Monoclinic Ti6P3Se4S2 from first principles

This crystal was derived from Hf2PSe2 (R-3m) by replacing 33.3% of the Se by S in an ordered pattern, then replacing Hf by Ti.

r2SCAN+D3(BJ): meta-GGA DFT (VASP), gave the structure
rev-vdW-DF2: plane-wave DFT (VASP), relaxed for itself
BEEF-vdW: plane-wave DFT (VASP), relaxed for itself

Computing times, on virtual CPUs of a shared Intel Xeon server
Method | k-points | One run
r2SCAN+D3(BJ) (VASP) | 6×6×3 | 3.9 min on 8 CPUs
rev-vdW-DF2 (VASP) | 6×6×3 | 3 min on 8 CPUs
BEEF-vdW (VASP) | 6×6×3 | 2.9 min on 16 CPUs
One run is the wall time to compute the 15-atom cell from scratch, at fixed geometry with those k-points, plus any analysis of its bands, orbitals and charges, which differs between methods.

The formation energy's elemental references include orthorhombic P and the S8 molecule. BEEF-vdW is a GGA with nonlocal correlation for dispersion forces, fitted with surface chemistry in mind. The density of states is a broadened average over interpolated bands, and can be 20% or more from the value at the Fermi level itself.

Property | r2SCAN+D3(BJ) | rev-vdW-DF2 | BEEF-vdW
Formation energy (eV/atom) | −1.353 | −1.239 | −1.157
Volume per atom (Å³) | 18.47 | 18.43 | 19.65
Density of states within 0.4 eV of E_F (states/eV per atom) | 0.38 | 0.41 | 0.41

It has no band gap in r2SCAN+D3(BJ), and the states at the Fermi level are mainly Ti d.

The crystal is monoclinic (C2/m). Its primitive cell in extended XYZ format, in Å:
15
Lattice="-0.0004 6.029 -0.0073 5.2211 -3.0148 -0.0073 -1.7227 -0.9946 -8.7985" pbc="T T T"
P 5.212 -2.999 -0.007
P 3.481 0 -0.007
P 1.749 2.998 -0.007
S 1.732 -1.01 -2.831
S 3.506 0.014 -5.982
Se -0.009 2.012 -2.985
Se 3.477 2.001 -2.992
Se 0.027 0.008 -5.821
Se 1.761 3.033 -5.828
Ti 1.787 1.002 -7.371
Ti -0.006 4.016 -7.378
Ti 3.502 -1.968 -7.371
Ti 0.023 4.033 -1.435
Ti 3.451 -1.997 -1.442
Ti 1.736 0.973 -1.442